Relaxed structures: BeCdZn2S4

One point defect at a time was put into BeCdZn2S4: Cd vacancy; Zn-on-Cd antisite; S interstitial. The perfect cell has 32 atoms. Its lattice was held, and the atoms relaxed.

BeCdZn2S4 (P3m1), relaxed in PBEsol (GPAW):
{"group": "P3m1", "cell": {"a": 3.761, "c": 12.538}, "sites": [["Be", "1a", 0, 0, 0.5019], ["Cd", "1a", 0, 0, 0.0062], ["S", "1a", 0, 0, 0.2041], ["S", "1a", 0, 0, 0.6679], ["S", "1b", "1/3", "2/3", 0.4541], ["S", "1c", "2/3", "1/3", 0.9147], ["Zn", "1b", "1/3", "2/3", 0.2695], ["Zn", "1c", "2/3", "1/3", 0.7316]]}

A neutral Cd vacancy in BeCdZn2S4 (P3m1), 32-atom cell, relaxed in PBEsol (GPAW):
{"group": "P3m1", "cell": {"a": 7.521, "c": 12.538}, "sites": [["Be", "1b", "1/3", "2/3", 0.5003], ["Be", "3d", 0.3335, 0.1667, 0.5022], ["Cd", "3d", 0.3204, 0.1602, 0.0011], ["S", "1a", 0, 0, 0.4536], ["S", "1b", "1/3", "2/3", 0.1927], ["S", "1b", "1/3", "2/3", 0.6672], ["S", "1c", "2/3", "1/3", 0.9161], ["S", "3d", 0.1881, 0.3763, 0.9213], ["S", "3d", 0.331, 0.1655, 0.6708], ["S", "3d", 0.3346, 0.1673, 0.2014], ["S", "3d", 0.5004, 0.0008, 0.4534], ["Zn", "1a", 0, 0, 0.2669], ["Zn", "1c", "2/3", "1/3", 0.7316], ["Zn", "3d", 0.0127, 0.5064, 0.2658], ["Zn", "3d", 0.1682, 0.3365, 0.7391]]}

A neutral Zn-on-Cd antisite in BeCdZn2S4 (P3m1), 32-atom cell, relaxed in PBEsol (GPAW):
{"group": "P3m1", "cell": {"a": 7.521, "c": 12.538}, "sites": [["Be", "1a", 0, 0, 0.5021], ["Be", "3d", 0.5006, 0.0012, 0.5022], ["Cd", "3d", 0.5005, 0.001, 0.0065], ["S", "1a", 0, 0, 0.1883], ["S", "1a", 0, 0, 0.6688], ["S", "1b", "1/3", "2/3", 0.9152], ["S", "1c", "2/3", "1/3", 0.4545], ["S", "3d", 0.1657, 0.3315, 0.4526], ["S", "3d", 0.3186, 0.1593, 0.9204], ["S", "3d", 0.5001, 0.0001, 0.2045], ["S", "3d", 0.5006, 0.0012, 0.6695], ["Zn", "1a", 0, 0, 0.9981], ["Zn", "1b", "1/3", "2/3", 0.7321], ["Zn", "1c", "2/3", "1/3", 0.2694], ["Zn", "3d", 0.1637, 0.3274, 0.2662], ["Zn", "3d", 0.3315, 0.1658, 0.7354]]}

A neutral S interstitial in BeCdZn2S4 (P3m1), 32-atom cell, relaxed in PBEsol (GPAW):
33
Lattice="7.5212 0 0 -3.7606 6.5135 0 0 0 12.5379" pbc="T T T"
Cd 5.599 3.295 0.02
Cd 0.052 0.025 0.053
Cd 1.832 3.291 0.084
S 4.046 0.133 2.327
S 0.197 0.021 2.516
S -1.791 3.265 2.481
S 1.929 3.306 2.559
Zn -1.55 5.49 3.026
Zn 3.826 2.222 3.317
Zn 2.047 5.489 3.338
Zn 0.062 2.174 3.37
S -0.863 5.187 5.253
S 4.587 5.018 5.479
S 3.625 2.051 5.634
S -0.102 2.087 5.674
S 1.846 5.426 5.664
Be 3.884 0.08 6.312
Be 7.316 0.064 6.339
Be 1.751 3.167 6.256
Be 5.311 3.187 6.286
S 1.823 3.268 8.318
S 5.554 3.287 8.329
S 3.717 0.022 8.367
S 7.46 0.028 8.391
Zn 1.827 1.116 9.14
Zn 5.593 1.131 9.141
Zn -0.058 4.346 9.099
Zn 3.686 4.366 9.151
S 1.9 1.142 11.424
S 5.748 1.151 11.398
S -0.024 4.344 11.394
S 3.705 4.369 11.445
Cd 3.841 0.046 12.406
